Relaxed structures: BiSbOS2

The amount of P in BiSbOS2 was varied, by putting it in place of one S atom (1-fold site) in cells of 50, 20 and 10 atoms. In each cell the atoms and the lattice relaxed.

BiSbOS2 (P4/nmm), relaxed in rVV10 (our DFT code):
{"group": "P4/nmm", "origin": 2, "cell": {"a": 3.963, "c": 13.911}, "sites": [["Bi", "2c", 0.25, 0.25, 0.9069], ["O", "2a", 0.25, 0.75, 0], ["S", "2c", 0.25, 0.25, 0.1927], ["S", "2c", 0.25, 0.25, 0.6117], ["Sb", "2c", 0.25, 0.25, 0.3682]]}

BiSbOS2 (P4/nmm), relaxed in LDA (Quantum ESPRESSO):
{"group": "P4/nmm", "origin": 2, "cell": {"a": 3.856, "c": 13.449}, "sites": [["Bi", "2c", 0.25, 0.25, 0.9053], ["O", "2a", 0.25, 0.75, 0], ["S", "2c", 0.25, 0.25, 0.192], ["S", "2c", 0.25, 0.25, 0.6113], ["Sb", "2c", 0.25, 0.25, 0.3707]]}

BiSbOS2 (P4/nmm), relaxed in r2SCAN+D4 (our DFT code):
{"group": "P4/nmm", "origin": 2, "cell": {"a": 3.894, "c": 13.742}, "sites": [["Bi", "2c", 0.25, 0.25, 0.9076], ["O", "2a", 0.25, 0.75, 0], ["S", "2c", 0.25, 0.25, 0.1918], ["S", "2c", 0.25, 0.25, 0.616], ["Sb", "2c", 0.25, 0.25, 0.3662]]}

BiSbOS2 (P4/nmm), relaxed in HSE06+D3(BJ) (our DFT code):
{"group": "P4/nmm", "origin": 2, "cell": {"a": 3.85, "c": 13.396}, "sites": [["Bi", "2c", 0.25, 0.25, 0.9055], ["O", "2a", 0.25, 0.75, 0], ["S", "2c", 0.25, 0.25, 0.1931], ["S", "2c", 0.25, 0.25, 0.6148], ["Sb", "2c", 0.25, 0.25, 0.3706]]}

P substituting for S (1-fold site) in BiSbOS2 (P4/nmm), 5% P, relaxed in r2SCAN+D3(BJ) (our DFT code):
{"group": "P4", "cell": {"a": 8.686, "c": 13.775}, "sites": [["Bi", "1a", 0, 0, 0.094], ["Bi", "1b", 0.5, 0.5, 0.9095], ["Bi", "4d", 0.0978, 0.2962, 0.9065], ["Bi", "4d", 0.1997, 0.598, 0.0918], ["O", "2c", 0, 0.5, 0.0004], ["O", "4d", 0.1001, 0.7993, 0.0009], ["O", "4d", 0.3016, 0.3992, 0.0002], ["P", "1a", 0, 0, 0.8137], ["S", "1a", 0, 0, 0.3828], ["S", "1b", 0.5, 0.5, 0.193], ["S", "1b", 0.5, 0.5, 0.6141], ["S", "4d", 0.0985, 0.3055, 0.6128], ["S", "4d", 0.1002, 0.2994, 0.192], ["S", "4d", 0.1985, 0.5986, 0.8068], ["S", "4d", 0.1997, 0.5997, 0.3857], ["Sb", "1a", 0, 0, 0.6419], ["Sb", "1b", 0.5, 0.5, 0.3662], ["Sb", "4d", 0.0997, 0.2993, 0.3656], ["Sb", "4d", 0.1976, 0.5958, 0.6337]]}

P substituting for S (1-fold site) in BiSbOS2 (P4/nmm), 5% P, relaxed in rVV10 (our DFT code):
{"group": "P4", "cell": {"a": 8.852, "c": 13.972}, "sites": [["Bi", "1a", 0, 0, 0.0942], ["Bi", "1b", 0.5, 0.5, 0.9085], ["Bi", "4d", 0.0985, 0.2977, 0.9065], ["Bi", "4d", 0.1999, 0.5988, 0.0926], ["O", "2c", 0, 0.5, 0.0004], ["O", "4d", 0.1002, 0.7994, 0.0008], ["O", "4d", 0.3013, 0.3994, 0], ["P", "1a", 0, 0, 0.8119], ["S", "1a", 0, 0, 0.3864], ["S", "1b", 0.5, 0.5, 0.1933], ["S", "1b", 0.5, 0.5, 0.6111], ["S", "4d", 0.0987, 0.3053, 0.6097], ["S", "4d", 0.1002, 0.2998, 0.1925], ["S", "4d", 0.1987, 0.5982, 0.8062], ["S", "4d", 0.1999, 0.5999, 0.3893], ["Sb", "1a", 0, 0, 0.6395], ["Sb", "1b", 0.5, 0.5, 0.3676], ["Sb", "4d", 0.0997, 0.2992, 0.3671], ["Sb", "4d", 0.1977, 0.5954, 0.6319]]}

P substituting for S (1-fold site) in BiSbOS2 (P4/nmm), 5% P, relaxed in r2SCAN+D4 (our DFT code):
{"group": "P4", "cell": {"a": 8.695, "c": 13.819}, "sites": [["Bi", "1a", 0, 0, 0.0937], ["Bi", "1b", 0.5, 0.5, 0.9099], ["Bi", "4d", 0.0978, 0.2962, 0.9069], ["Bi", "4d", 0.1997, 0.598, 0.0915], ["O", "2c", 0, 0.5, 0.0005], ["O", "4d", 0.1001, 0.7993, 0.0009], ["O", "4d", 0.3017, 0.3992, 0.0002], ["P", "1a", 0, 0, 0.8139], ["S", "1a", 0, 0, 0.3825], ["S", "1b", 0.5, 0.5, 0.1928], ["S", "1b", 0.5, 0.5, 0.6145], ["S", "4d", 0.0983, 0.3057, 0.6131], ["S", "4d", 0.1002, 0.2994, 0.1918], ["S", "4d", 0.1985, 0.5985, 0.807], ["S", "4d", 0.1997, 0.5997, 0.3852], ["Sb", "1a", 0, 0, 0.6426], ["Sb", "1b", 0.5, 0.5, 0.3656], ["Sb", "4d", 0.0997, 0.2993, 0.3649], ["Sb", "4d", 0.1975, 0.5955, 0.6343]]}

P substituting for S (1-fold site) in BiSbOS2 (P4/nmm), 5% P, relaxed in HSE06+D3(BJ) (our DFT code):
{"group": "P4", "cell": {"a": 8.593, "c": 13.499}, "sites": [["Bi", "1a", 0, 0, 0.0946], ["Bi", "1b", 0.5, 0.5, 0.9075], ["Bi", "4d", 0.0979, 0.2956, 0.9037], ["Bi", "4d", 0.1994, 0.5978, 0.0924], ["O", "2c", 0, 0.5, 0.0001], ["O", "4d", 0.1, 0.7992, 0.0005], ["O", "4d", 0.3017, 0.3991, 0], ["P", "1a", 0, 0, 0.8137], ["S", "1a", 0, 0, 0.3846], ["S", "1b", 0.5, 0.5, 0.1941], ["S", "1b", 0.5, 0.5, 0.614], ["S", "4d", 0.0987, 0.3053, 0.6124], ["S", "4d", 0.1003, 0.2994, 0.193], ["S", "4d", 0.1987, 0.5987, 0.8065], ["S", "4d", 0.1995, 0.5996, 0.3878], ["Sb", "1a", 0, 0, 0.6396], ["Sb", "1b", 0.5, 0.5, 0.369], ["Sb", "4d", 0.0997, 0.2991, 0.3682], ["Sb", "4d", 0.1983, 0.5969, 0.6311]]}

P substituting for S (1-fold site) in BiSbOS2 (P4/nmm), 5% P, relaxed in LDA (CP2K):
{"group": "P4", "cell": {"a": 8.658, "c": 13.497}, "sites": [["Bi", "1a", 0, 0, 0.0966], ["Bi", "1b", 0.5, 0.5, 0.9056], ["Bi", "4d", 0.0984, 0.2974, 0.9035], ["Bi", "4d", 0.1998, 0.5989, 0.0948], ["O", "2c", 0, 0.5, 0.0001], ["O", "4d", 0.1002, 0.7995, 0.0005], ["O", "4d", 0.3009, 0.3995, 0.9998], ["P", "1a", 0, 0, 0.812], ["S", "1a", 0, 0, 0.3874], ["S", "1b", 0.5, 0.5, 0.1926], ["S", "1b", 0.5, 0.5, 0.6104], ["S", "4d", 0.0998, 0.3036, 0.6096], ["S", "4d", 0.1002, 0.2999, 0.1919], ["S", "4d", 0.1989, 0.5985, 0.807], ["S", "4d", 0.1998, 0.5997, 0.391], ["Sb", "1a", 0, 0, 0.6356], ["Sb", "1b", 0.5, 0.5, 0.3708], ["Sb", "4d", 0.0997, 0.2992, 0.3705], ["Sb", "4d", 0.1984, 0.5977, 0.6287]]}

P substituting for S (1-fold site) in BiSbOS2 (P4/nmm), 12.5% P, spin-polarized, relaxed in r2SCAN+D3(BJ) (our DFT code):
20
Lattice="-3.8684 3.8684 0 -3.8684 -3.8684 0 3.8684 0 13.8696" pbc="T T T"
O -5.803 -1.921 0.008
O -7.723 0 0.008
O -3.882 0 0.008
O -5.803 1.921 0.008
Bi -1.934 0 1.233
Bi -5.803 0 1.26
S -3.868 -1.934 2.685
S -3.868 1.934 2.685
Sb -3.868 -1.934 5.054
Sb -3.868 1.934 5.054
S -5.803 0 5.332
S -1.934 0 5.401
S 0 -1.934 8.473
S 0 1.934 8.473
Sb -1.934 0 8.808
Sb 1.934 0 8.88
S -1.934 0 11.194
P 1.934 0 11.302
Bi 0 -1.934 12.546
Bi 0 1.934 12.546

P substituting for S (1-fold site) in BiSbOS2 (P4/nmm), 12.5% P, spin-polarized, relaxed in rVV10 (our DFT code):
20
Lattice="-3.9457 3.9457 0 -3.9457 -3.9457 0 3.9457 0 14.0727" pbc="T T T"
O -5.919 -1.961 0.013
O -7.879 0 0.013
O -3.958 0 0.013
O -5.919 1.961 0.013
Bi -5.919 0 1.29
Bi -1.973 0 1.266
S -3.946 -1.973 2.731
S -3.946 1.973 2.731
Sb -3.946 -1.973 5.147
Sb -3.946 1.973 5.147
S -5.919 0 5.44
S -1.973 0 5.521
S 0 -1.973 8.541
S 0 1.973 8.541
Sb -1.973 0 8.915
Sb 1.973 0 8.991
S -1.973 0 11.346
P 1.973 0 11.455
Bi 0 -1.973 12.734
Bi 0 1.973 12.734

P substituting for S (1-fold site) in BiSbOS2 (P4/nmm), 12.5% P, spin-polarized, relaxed in r2SCAN+D4 (our DFT code):
20
Lattice="-3.8724 3.8724 0 -3.8724 -3.8724 0 3.8724 0 13.9154" pbc="T T T"
O -5.809 -1.923 0.007
O -7.732 0 0.007
O -3.886 0 0.007
O -5.809 1.923 0.007
Bi -1.936 0 1.231
Bi -5.809 0 1.258
S -3.872 -1.936 2.691
S -3.872 1.936 2.691
Sb -3.872 -1.936 5.061
Sb -3.872 1.936 5.061
S -5.809 0 5.349
S -1.936 0 5.411
S 0 -1.936 8.509
S 0 1.936 8.509
Sb -1.936 0 8.847
Sb 1.936 0 8.918
S -1.936 0 11.234
P 1.936 0 11.342
Bi 0 -1.936 12.591
Bi 0 1.936 12.591

P substituting for S (1-fold site) in BiSbOS2 (P4/nmm), 12.5% P, spin-polarized, relaxed in HSE06+D3(BJ) (our DFT code):
20
Lattice="-3.8308 3.8308 0 -3.8308 -3.8308 0 3.8308 0 13.5292" pbc="T T T"
O -5.746 -1.906 -0.001
O -7.652 0 -0.001
O -3.841 0 -0.001
O -5.746 1.906 -0.001
Bi -1.915 0 1.241
Bi -5.746 0 1.261
S -3.831 -1.915 2.619
S -3.831 1.915 2.619
Sb -3.831 -1.915 4.984
Sb -3.831 1.915 4.984
S -5.746 0 5.217
S -1.915 0 5.26
S 0 -1.915 8.278
S 0 1.915 8.278
Sb -1.915 0 8.542
Sb 1.915 0 8.61
S -1.915 0 10.911
P 1.915 0 10.995
Bi 0 -1.915 12.22
Bi 0 1.915 12.22

P substituting for S (1-fold site) in BiSbOS2 (P4/nmm), 12.5% P, spin-polarized, relaxed in LDA (CP2K):
20
Lattice="-3.8586 3.8586 0 -3.8586 -3.8586 0 3.8586 0 13.5883" pbc="T T T"
O -5.788 -1.918 0.011
O -7.706 0 0.011
O -3.87 0 0.011
O -5.788 1.918 0.011
Bi -5.788 0 1.283
Bi -1.929 0 1.26
S -3.859 -1.929 2.626
S -3.859 1.929 2.626
Sb -3.859 -1.929 5.016
Sb -3.859 1.929 5.016
S -5.788 0 5.255
S -1.929 0 5.342
S 0 -1.929 8.235
S 0 1.929 8.235
Sb -1.929 0 8.563
Sb 1.929 0 8.645
S -1.929 0 10.967
P 1.929 0 11.069
Bi 0 -1.929 12.261
Bi 0 1.929 12.261

P substituting for S (1-fold site) in BiSbOS2 (P4/nmm), 25% P, spin-polarized, relaxed in r2SCAN+D3(BJ) (our DFT code):
10
Lattice="3.8574 0 0 0 3.8574 0 0 0 14.0359" pbc="T T T"
O 0 0 0.035
O 1.929 1.929 0.035
Bi 1.929 0 1.27
S 0 1.929 2.723
Sb 0 1.929 5.088
S 1.929 0 5.41
S 0 1.929 8.522
Sb 1.929 0 8.955
P 1.929 0 11.392
Bi 0 1.929 12.715

P substituting for S (1-fold site) in BiSbOS2 (P4/nmm), 25% P, spin-polarized, relaxed in rVV10 (our DFT code):
10
Lattice="3.9413 0 0 0 3.9413 0 0 0 14.2121" pbc="T T T"
O 0 0 0.056
O 1.971 1.971 0.056
Bi 1.971 0 1.351
S 0 1.971 2.759
Sb 0 1.971 5.197
S 1.971 0 5.482
S 0 1.971 8.557
Sb 1.971 0 8.979
P 1.971 0 11.474
Bi 0 1.971 12.938

P substituting for S (1-fold site) in BiSbOS2 (P4/nmm), 25% P, spin-polarized, relaxed in LDA (Quantum ESPRESSO) (doubtful):
10
Lattice="3.8263 0 0 0 3.8263 0 0 0 13.6638" pbc="T T T"
O 0 0 0.017
O 1.913 1.913 0.017
Bi 1.913 0 1.277
S 0 1.913 2.641
Sb 0 1.913 5.033
S 1.913 0 5.325
S 0 1.913 8.232
Sb 1.913 0 8.672
P 1.913 0 11.099
Bi 0 1.913 12.342

P substituting for S (1-fold site) in BiSbOS2 (P4/nmm), 25% P, spin-polarized, relaxed in r2SCAN+D4 (our DFT code):
10
Lattice="3.8612 0 0 0 3.8612 0 0 0 14.0842" pbc="T T T"
O 0 0 0.032
O 1.931 1.931 0.032
Bi 1.931 0 1.266
S 0 1.931 2.73
Sb 0 1.931 5.096
S 1.931 0 5.431
S 0 1.931 8.559
Sb 1.931 0 8.996
P 1.931 0 11.435
Bi 0 1.931 12.759
